Monoclinic AgHgPO4 from first principles

AgHgPO4 was derived from AgHgPS4 (Pc) by replacing S by Se, then replacing Se by O.

We optimised the atoms and lattice with plane-wave r2SCAN in our DFT code, keeping the symmetry. We then ran the hybrid HSE06 (our DFT code) on the result. For comparison we relaxed it with PBEsol (our DFT code).

Computing times, on virtual CPUs of a shared AMD EPYC server
Method | k-points | One run
r2SCAN (our DFT code) | 6×5×4 | 1.8 min on 1 CPU
PBEsol (our DFT code) | 6×5×4 | 73 s on 1 CPU
r2SCAN+D3(BJ)-ATM (our DFT code) | 6×5×4 | 66 s on 1 CPU
HSE06 (our DFT code) | 4×3×2 | 93 s on 1 CPU
DD-RSH-CAM (our DFT code) | 4×3×2 | 1.9 min on 1 CPU
One run is the wall time to compute the 14-atom cell from scratch, at fixed geometry with those k-points, plus any analysis of its bands, orbitals and charges, which differs between methods. One run of DD-RSH-CAM (our DFT code) leaves out the run for its permittivity.

An atom moved by 0.9 Å as the cell relaxed, so its bonds may not be those that it was built with. Spin-orbit coupling is left out of the properties listed below, though the crystal holds Hg. The formation energy's elemental references include orthorhombic P.

Band gap (eV): r2SCAN gives 1.47, HSE06 gives 2.66, PBEsol gives 1.07
Formation energy (eV/atom): r2SCAN gives −1.351, PBEsol gives −1.247
Volume per atom (Å³): r2SCAN gives 15.61, PBEsol gives 15.41
Mean static permittivity: r2SCAN gives 10.5

In r2SCAN the gap is indirect; the valence edge is mainly O p and Ag d. In VASP, PBEsol gives a band gap of 0.94 eV (while in our DFT code it gives 1.07 eV). The hybrid DD-RSH-CAM in our DFT code disagrees on the band gap, giving 4.37 eV.

At 0 K, r2SCAN finds no imaginary vibration at the zone centre, though the machine-learned potential SevenNet-l3i5+D3(BJ) finds almost no stiffness against one strain.

data_AgHgPO4
_symmetry_space_group_name_H-M 'Pc'
_symmetry_Int_Tables_number 7
_cell_length_a 5.514
_cell_length_b 6.091
_cell_length_c 8.373
_cell_angle_alpha 90
_cell_angle_beta 128.98
_cell_angle_gamma 90
loop_
_atom_site_label
_atom_site_fract_x
_atom_site_fract_y
_atom_site_fract_z
P1 0.4998 0.206 0.5111
O1 0.7431 0.6582 0.2133
O2 0.6622 0.016 0.0394
O3 0.4411 0.3311 0.331
O4 0.2 0.174 0.4822
Ag1 0.0698 0.1687 0.0223
Hg1 0.708 0.3179 0.1756